Relaxed structures: In3Al2P2As3

In In3Al2P2As3, every P atom was replaced by N or Sb. Each began in the structure of In3Al2P2As3, and the atoms and the lattice relaxed within its symmetry.

In3Al2P2As3 (R3m), relaxed in OFR2 (VASP):
{"group": "R3m", "cell": {"a": 4.119, "c": 50.59}, "sites": [["Al", "3a", 0, 0, 0.1494], ["Al", "3a", 0, 0, 0.9506], ["As", "3a", 0, 0, 0.1976], ["As", "3a", 0, 0, 0.3994], ["As", "3a", 0, 0, 0.6024], ["In", "3a", 0, 0, 0.3478], ["In", "3a", 0, 0, 0.5505], ["In", "3a", 0, 0, 0.7524], ["P", "3a", 0, 0, 0.8029], ["P", "3a", 0, 0, 0.9971]]}

In3Al2P2As3 (R3m), relaxed in LDA (CP2K):
{"group": "R3m", "cell": {"a": 4.096, "c": 50.278}, "sites": [["Al", "3a", 0, 0, 0.1493], ["Al", "3a", 0, 0, 0.9506], ["As", "3a", 0, 0, 0.1975], ["As", "3a", 0, 0, 0.3995], ["As", "3a", 0, 0, 0.6025], ["In", "3a", 0, 0, 0.3478], ["In", "3a", 0, 0, 0.5505], ["In", "3a", 0, 0, 0.7524], ["P", "3a", 0, 0, 0.8029], ["P", "3a", 0, 0, 0.9971]]}

In3Al2N2As3 (R3m), unstable to distortion according to a learned potential, relaxed in r2SCAN (our DFT code):
{"group": "R3m", "cell": {"a": 3.836, "c": 48.375}, "sites": [["Al", "3a", 0, 0, 0.1436], ["Al", "3a", 0, 0, 0.9586], ["As", "3a", 0, 0, 0.1938], ["As", "3a", 0, 0, 0.3975], ["As", "3a", 0, 0, 0.6059], ["In", "3a", 0, 0, 0.3432], ["In", "3a", 0, 0, 0.5524], ["In", "3a", 0, 0, 0.7563], ["N", "3a", 0, 0, 0.8014], ["N", "3a", 0, 0, 0.9972]]}

In3Al2N2As3 (R3m), unstable to distortion according to a learned potential, relaxed in PBEsol (our DFT code):
{"group": "R3m", "cell": {"a": 3.813, "c": 48.483}, "sites": [["Al", "3a", 0, 0, 0.0411], ["Al", "3a", 0, 0, 0.8569], ["As", "3a", 0, 0, 0.3942], ["As", "3a", 0, 0, 0.6027], ["As", "3a", 0, 0, 0.8064], ["In", "3a", 0, 0, 0.2433], ["In", "3a", 0, 0, 0.4474], ["In", "3a", 0, 0, 0.6569], ["N", "3a", 0, 0, 0.0025], ["N", "3a", 0, 0, 0.1985]]}

In3Al2N2As3 (R3m), unstable to distortion according to a learned potential, relaxed in OFR2 (VASP):
{"group": "R3m", "cell": {"a": 3.823, "c": 48.362}, "sites": [["Al", "3a", 0, 0, 0.0415], ["Al", "3a", 0, 0, 0.8566], ["As", "3a", 0, 0, 0.3942], ["As", "3a", 0, 0, 0.6026], ["As", "3a", 0, 0, 0.8062], ["In", "3a", 0, 0, 0.2435], ["In", "3a", 0, 0, 0.4475], ["In", "3a", 0, 0, 0.6568], ["N", "3a", 0, 0, 0.0026], ["N", "3a", 0, 0, 0.1984]]}

In3Al2N2As3 (R3m), unstable to distortion according to a learned potential, relaxed in HSE06 (our DFT code):
{"group": "R3m", "cell": {"a": 3.835, "c": 48.275}, "sites": [["Al", "3a", 0, 0, 0.0412], ["Al", "3a", 0, 0, 0.8565], ["As", "3a", 0, 0, 0.3941], ["As", "3a", 0, 0, 0.6025], ["As", "3a", 0, 0, 0.8061], ["In", "3a", 0, 0, 0.2438], ["In", "3a", 0, 0, 0.4477], ["In", "3a", 0, 0, 0.6567], ["N", "3a", 0, 0, 0.0026], ["N", "3a", 0, 0, 0.1988]]}

In3Al2Sb2As3 (R3m), relaxed in r2SCAN (our DFT code):
{"group": "R3m", "cell": {"a": 4.331, "c": 53.159}, "sites": [["Al", "3a", 0, 0, 0.1537], ["Al", "3a", 0, 0, 0.9461], ["As", "3a", 0, 0, 0.1999], ["As", "3a", 0, 0, 0.4002], ["As", "3a", 0, 0, 0.5999], ["In", "3a", 0, 0, 0.3508], ["In", "3a", 0, 0, 0.5498], ["In", "3a", 0, 0, 0.7501], ["Sb", "3a", 0, 0, 0.8034], ["Sb", "3a", 0, 0, 0.9961]]}

In3Al2Sb2As3 (R3m), relaxed in PBEsol (our DFT code):
{"group": "R3m", "cell": {"a": 4.318, "c": 52.936}, "sites": [["Al", "3a", 0, 0, 0.1537], ["Al", "3a", 0, 0, 0.9457], ["As", "3a", 0, 0, 0.2], ["As", "3a", 0, 0, 0.4003], ["As", "3a", 0, 0, 0.6], ["In", "3a", 0, 0, 0.3509], ["In", "3a", 0, 0, 0.5499], ["In", "3a", 0, 0, 0.7502], ["Sb", "3a", 0, 0, 0.8034], ["Sb", "3a", 0, 0, 0.996]]}

In3Al2Sb2As3 (R3m), relaxed in OFR2 (VASP):
{"group": "R3m", "cell": {"a": 4.31, "c": 52.907}, "sites": [["Al", "3a", 0, 0, 0.1537], ["Al", "3a", 0, 0, 0.946], ["As", "3a", 0, 0, 0.2], ["As", "3a", 0, 0, 0.4002], ["As", "3a", 0, 0, 0.5999], ["In", "3a", 0, 0, 0.3508], ["In", "3a", 0, 0, 0.5499], ["In", "3a", 0, 0, 0.7501], ["Sb", "3a", 0, 0, 0.8033], ["Sb", "3a", 0, 0, 0.9961]]}

In3Al2Sb2As3 (R3m), relaxed in HSE06 (our DFT code):
{"group": "R3m", "cell": {"a": 4.329, "c": 53.107}, "sites": [["Al", "3a", 0, 0, 0.0538], ["Al", "3a", 0, 0, 0.8464], ["As", "3a", 0, 0, 0.4001], ["As", "3a", 0, 0, 0.5998], ["As", "3a", 0, 0, 0.8001], ["In", "3a", 0, 0, 0.2499], ["In", "3a", 0, 0, 0.4501], ["In", "3a", 0, 0, 0.6493], ["Sb", "3a", 0, 0, 0.0038], ["Sb", "3a", 0, 0, 0.1966]]}

In3Al2Sb2As3 (R3m), relaxed in LDA (CP2K):
{"group": "R3m", "cell": {"a": 4.286, "c": 52.521}, "sites": [["Al", "3a", 0, 0, 0.1536], ["Al", "3a", 0, 0, 0.9459], ["As", "3a", 0, 0, 0.1999], ["As", "3a", 0, 0, 0.4003], ["As", "3a", 0, 0, 0.6], ["In", "3a", 0, 0, 0.3508], ["In", "3a", 0, 0, 0.5499], ["In", "3a", 0, 0, 0.7502], ["Sb", "3a", 0, 0, 0.8035], ["Sb", "3a", 0, 0, 0.996]]}
